Relaxed structures from a DFT study of Fe on Ga's site in ZnInGaO4 (R3m); ordered model, neutral

They can include metastable forms, forms that only their symmetry keeps from distorting, and reference structures, such as a clean host or a free molecule. Many lattices were held, and may come from another functional.

A supercell with the defect (1 Fe, 8 Ga, 9 In, 36 O and 9 Zn atoms, net moment 5 μB), relaxed in r2SCAN:
63
Lattice="-4.9757 -8.6182 0 -9.9514 0 0 3.3171 -3.8303 -8.603" pbc="T T T"
O -3.316 -7.659 -8.089
O -8.292 -10.532 -8.048
O -4.974 -10.533 -8.048
O -1.66 -10.531 -8.047
O -6.634 -7.658 -8.049
O 0 -7.657 -8.047
O -4.975 -4.789 -8.047
O -1.656 -4.788 -8.047
O 1.657 -4.788 -8.045
Ga -11.61 -10.538 -6.073
Ga -8.293 -10.535 -6.076
Ga -4.979 -10.538 -6.074
O -9.953 -9.577 -6.092
O -6.636 -9.578 -6.095
O -3.319 -9.593 -6.091
Ga -9.949 -7.661 -6.074
Ga -6.639 -7.662 -6.074
Fe -3.319 -7.662 -6.081
O -8.294 -6.705 -6.088
O -4.991 -6.698 -6.092
O -1.647 -6.697 -6.092
Ga -8.294 -4.789 -6.074
Ga -4.979 -4.787 -6.073
Ga -1.657 -4.787 -6.074
O -6.636 -3.832 -6.093
O -3.318 -3.833 -6.092
O -0.002 -3.832 -6.088
O -9.956 -7.66 -4.119
O -6.633 -7.663 -4.12
O -3.317 -7.661 -4.091
O -8.293 -4.789 -4.121
O -4.976 -4.791 -4.12
O -1.66 -4.792 -4.119
O -6.637 -1.915 -4.12
O -3.316 -1.915 -4.123
O -0.001 -1.913 -4.12
In -13.269 -9.575 -3.038
In -9.951 -9.575 -3.049
In -6.634 -9.576 -3.045
In -11.61 -6.703 -3.033
In -8.293 -6.704 -3.05
In -4.975 -6.704 -3.038
In -9.952 -3.83 -3.05
In -6.633 -3.83 -3.045
In -3.316 -3.83 -3.049
O -11.602 -8.622 -1.977
O -8.291 -8.617 -1.985
O -4.979 -8.621 -1.976
O -9.947 -5.743 -1.983
O -6.633 -5.747 -1.989
O -3.316 -5.737 -1.977
O -8.294 -2.871 -1.989
O -4.97 -2.87 -1.991
O -1.656 -2.872 -1.985
Zn -11.608 -8.618 -0.006
Zn -8.292 -8.617 -0.012
Zn -4.977 -8.617 -0.005
Zn -9.949 -5.743 -0.009
Zn -6.634 -5.747 -0.017
Zn -3.317 -5.741 -0.006
Zn -8.295 -2.87 -0.017
Zn -4.971 -2.869 -0.019
Zn -1.658 -2.871 -0.012

A supercell with the defect (1 Fe, 24 Ga, 25 In, 100 O and 25 Zn atoms, net moment 5 μB), relaxed in r2SCAN:
175
Lattice="-8.2929 -4.7879 8.603 0 9.5758 8.603 -8.2929 4.7879 -8.603" pbc="T T T"
Ga -9.951 3.831 -6.077
Ga -6.635 3.831 -6.077
O -8.293 4.788 -6.094
Ga -8.293 6.703 -6.077
O -9.951 3.83 -4.123
O -6.635 3.83 -4.123
O -8.293 6.702 -4.123
In -9.952 1.915 -3.05
In -6.634 1.915 -3.05
In -11.61 4.788 -3.05
In -4.975 4.788 -3.05
In -9.952 7.661 -3.05
In -6.634 7.661 -3.05
In -13.268 1.915 -3.045
In -3.318 1.915 -3.045
In -8.293 4.788 -3.045
In -8.293 10.533 -3.045
O -11.609 2.874 -1.984
O -8.293 2.869 -1.991
O -4.977 2.874 -1.984
O -9.955 5.747 -1.991
O -6.631 5.747 -1.991
O -8.293 8.616 -1.984
Zn -11.608 2.874 -0.011
Zn -8.293 2.869 -0.019
Zn -4.978 2.874 -0.011
Zn -9.955 5.747 -0.019
Zn -6.631 5.747 -0.019
Zn -8.293 8.616 -0.011
O -8.293 4.788 0.515
O -13.267 1.916 0.554
O -9.95 1.915 0.555
O -6.636 1.915 0.555
O -3.318 1.916 0.554
O -11.609 4.789 0.555
O -4.977 4.789 0.555
O -9.952 7.659 0.555
O -6.634 7.659 0.555
O -8.293 10.532 0.554
Ga -11.611 -0.958 2.528
Ga -8.293 -0.957 2.529
Ga -4.975 -0.958 2.528
O -13.269 0 2.511
O -9.954 -0.003 2.514
O -6.632 -0.003 2.514
O -3.317 0 2.511
Ga -13.268 1.916 2.526
Ga -9.954 1.91 2.529
Ga -6.632 1.91 2.529
Ga -3.318 1.916 2.526
O -14.927 2.873 2.511
O -11.609 2.873 2.511
O -8.293 2.856 2.512
O -4.977 2.873 2.511
O -1.659 2.873 2.511
Ga -14.929 4.787 2.528
Ga -11.616 4.789 2.529
Fe -8.293 4.788 2.524
Ga -4.97 4.789 2.529
Ga -1.657 4.787 2.528
O -13.272 5.745 2.514
O -3.313 5.745 2.514
O -9.966 5.754 2.512
O -6.62 5.754 2.512
Ga -13.268 7.66 2.529
Ga -9.955 7.665 2.529
Ga -6.631 7.665 2.529
Ga -3.318 7.66 2.529
O -11.611 8.622 2.514
O -8.293 8.617 2.511
O -4.974 8.622 2.514
Ga -11.61 10.535 2.528
Ga -8.293 10.532 2.526
Ga -4.976 10.535 2.528
O -9.951 11.491 2.511
O -6.635 11.491 2.511
O -11.61 -0.958 4.483
O -8.293 -0.957 4.483
O -4.976 -0.958 4.483
O -13.267 1.916 4.48
O -9.95 1.916 4.484
O -6.636 1.916 4.484
O -3.319 1.916 4.48
O -14.928 4.788 4.483
O -11.608 4.788 4.484
O -8.293 4.788 4.513
O -4.977 4.788 4.484
O -1.658 4.788 4.483
O -13.268 7.66 4.483
O -9.951 7.659 4.484
O -6.635 7.659 4.484
O -3.318 7.66 4.483
O -11.611 10.534 4.483
O -8.293 10.531 4.48
O -4.975 10.534 4.483
In -8.293 -2.873 5.557
In -9.952 0 5.557
In -6.634 0 5.557
In -11.61 2.873 5.557
In -8.293 2.873 5.568
In -4.976 2.873 5.557
In -13.269 5.745 5.557
In -9.951 5.745 5.568
In -6.634 5.745 5.568
In -3.317 5.745 5.557
In -14.927 8.618 5.557
In -11.61 8.618 5.557
In -8.293 8.618 5.557
In -4.976 8.618 5.557
In -1.659 8.618 5.557
O -9.952 -1.915 6.62
O -6.634 -1.915 6.62
O -11.611 0.956 6.619
O -8.293 0.956 6.622
O -4.975 0.956 6.619
O -13.27 3.83 6.619
O -9.958 3.827 6.627
O -6.628 3.827 6.627
O -3.316 3.83 6.619
O -14.927 6.703 6.62
O -11.611 6.704 6.622
O -8.293 6.71 6.627
O -4.975 6.704 6.622
O -1.659 6.703 6.62
O -13.268 9.576 6.62
O -9.952 9.577 6.619
O -6.634 9.577 6.619
O -3.317 9.576 6.62
Zn -9.952 -1.915 8.593
Zn -6.634 -1.915 8.593
Zn -11.61 0.957 8.592
Zn -8.293 0.957 8.595
Zn -4.976 0.957 8.592
Zn -13.269 3.831 8.592
Zn -9.953 3.829 8.599
Zn -6.633 3.829 8.599
Zn -3.317 3.831 8.592
Zn -14.927 6.703 8.593
Zn -11.611 6.703 8.595
Zn -8.293 6.705 8.599
Zn -4.975 6.703 8.595
Zn -1.659 6.703 8.593
Zn -13.268 9.576 8.593
Zn -9.952 9.576 8.592
Zn -6.634 9.576 8.592
Zn -3.318 9.576 8.593
O -8.293 -2.872 9.157
O -9.952 0 9.158
O -6.634 0 9.158
O -11.613 2.871 9.161
O -8.293 2.872 9.161
O -4.973 2.871 9.161
O -13.269 5.745 9.158
O -9.952 5.746 9.161
O -6.634 5.746 9.161
O -3.317 5.745 9.158
O -14.927 8.618 9.157
O -11.61 8.619 9.158
O -8.293 8.621 9.161
O -4.976 8.619 9.158
O -1.659 8.618 9.157
O -8.293 0.957 11.115
Ga -8.293 2.872 11.133
O -9.952 3.83 11.116
O -6.634 3.83 11.116
Ga -9.952 5.746 11.133
Ga -6.634 5.746 11.133
O -11.61 6.703 11.115
O -8.293 6.703 11.116
O -4.975 6.703 11.115
O -8.293 2.872 13.086
O -9.952 5.746 13.086
O -6.634 5.746 13.086
O -8.293 4.788 15.222
Zn -8.293 4.788 17.196

A supercell with the defect (1 Fe, 8 Ga, 9 In, 36 O and 9 Zn atoms, net moment 5 μB), relaxed in HSE06:
63
Lattice="-4.9688 -8.6062 0 -9.9376 0 0 3.3125 -3.825 -8.6122" pbc="T T T"
O -3.312 -7.648 -8.085
O -8.281 -10.517 -8.048
O -4.968 -10.519 -8.049
O -1.656 -10.517 -8.048
O -6.626 -7.648 -8.049
O 0.001 -7.647 -8.048
O -4.968 -4.78 -8.048
O -1.654 -4.78 -8.048
O 1.655 -4.781 -8.046
Ga -11.593 -10.525 -6.076
Ga -8.282 -10.52 -6.078
Ga -4.972 -10.525 -6.077
O -9.94 -9.564 -6.09
O -6.627 -9.564 -6.092
O -3.315 -9.584 -6.09
Ga -9.934 -7.65 -6.077
Ga -6.632 -7.651 -6.077
Fe -3.314 -7.652 -6.082
O -8.283 -6.695 -6.087
O -4.987 -6.686 -6.091
O -1.642 -6.686 -6.09
Ga -8.283 -4.783 -6.077
Ga -4.974 -4.779 -6.076
Ga -1.654 -4.779 -6.077
O -6.627 -3.827 -6.091
O -3.314 -3.827 -6.09
O -0.002 -3.827 -6.087
O -9.941 -7.65 -4.12
O -6.625 -7.652 -4.121
O -3.313 -7.651 -4.094
O -8.282 -4.782 -4.122
O -4.97 -4.783 -4.121
O -1.658 -4.784 -4.12
O -6.627 -1.913 -4.121
O -3.312 -1.913 -4.124
O -0.002 -1.911 -4.121
In -9.937 -9.562 -3.058
In -6.625 -9.563 -3.055
In -8.281 -6.695 -3.058
In -9.938 -3.825 -3.058
In -6.624 -3.825 -3.054
In -3.312 -3.825 -3.058
In -13.25 -9.563 -3.047
In -11.593 -6.694 -3.043
In -4.969 -6.694 -3.047
O -11.587 -8.609 -1.992
O -8.279 -8.605 -1.999
O -4.972 -8.608 -1.992
O -9.933 -5.735 -1.997
O -6.624 -5.739 -2.002
O -3.311 -5.73 -1.992
O -8.282 -2.868 -2.002
O -4.964 -2.866 -2.004
O -1.654 -2.868 -1.999
Zn -11.592 -8.606 -0.012
Zn -8.28 -8.605 -0.018
Zn -4.97 -8.605 -0.012
Zn -9.936 -5.735 -0.015
Zn -6.625 -5.741 -0.022
Zn -3.312 -5.734 -0.012
Zn -8.285 -2.865 -0.022
Zn -4.963 -2.864 -0.024
Zn -1.656 -2.867 -0.018

A supercell with the defect (1 Fe, 8 Ga, 9 In, 36 O and 9 Zn atoms, net moment 5 μB), relaxed in PBEsol:
63
Lattice="-4.9748 -8.6167 0 -9.9497 0 0 3.3166 -3.8296 -8.5971" pbc="T T T"
O -3.315 -7.657 -8.087
O -8.291 -10.53 -8.046
O -4.971 -10.53 -8.046
O -1.662 -10.527 -8.044
O -6.631 -7.655 -8.046
O -0.002 -7.653 -8.044
O -4.974 -4.79 -8.044
O -1.655 -4.79 -8.044
O 1.656 -4.787 -8.042
Ga -11.609 -10.535 -6.069
Ga -8.292 -10.533 -6.073
Ga -4.977 -10.535 -6.07
O -9.951 -9.576 -6.09
O -6.635 -9.576 -6.094
O -3.319 -9.587 -6.086
Ga -9.948 -7.659 -6.07
Ga -6.637 -7.661 -6.07
Fe -3.318 -7.662 -6.072
O -8.293 -6.705 -6.085
O -4.986 -6.7 -6.086
O -1.651 -6.699 -6.087
Ga -8.293 -4.788 -6.071
Ga -4.978 -4.788 -6.069
Ga -1.657 -4.787 -6.07
O -6.634 -3.832 -6.091
O -3.318 -3.832 -6.09
O -0.003 -3.831 -6.085
O -9.956 -7.658 -4.114
O -6.631 -7.662 -4.116
O -3.317 -7.66 -4.083
O -8.292 -4.788 -4.117
O -4.975 -4.792 -4.116
O -1.66 -4.793 -4.114
O -6.637 -1.914 -4.116
O -3.316 -1.915 -4.119
O -0.001 -1.912 -4.115
In -13.267 -9.572 -3.033
In -9.949 -9.573 -3.047
In -6.633 -9.574 -3.041
In -11.609 -6.703 -3.026
In -8.292 -6.703 -3.048
In -4.973 -6.704 -3.033
In -9.95 -3.83 -3.048
In -6.633 -3.83 -3.043
In -3.316 -3.83 -3.047
O -11.599 -8.622 -1.973
O -8.29 -8.615 -1.983
O -4.98 -8.62 -1.972
O -9.945 -5.742 -1.98
O -6.633 -5.747 -1.989
O -3.316 -5.734 -1.973
O -8.293 -2.871 -1.989
O -4.97 -2.869 -1.992
O -1.656 -2.872 -1.983
Zn -8.29 -8.614 -0.012
Zn -4.976 -8.616 -0.003
Zn -9.946 -5.741 -0.008
Zn -6.633 -5.742 -0.019
Zn -3.317 -5.739 -0.004
Zn -8.29 -2.871 -0.019
Zn -4.973 -2.87 -0.021
Zn -1.657 -2.87 -0.013
Zn -6.63 -0.001 -0.004
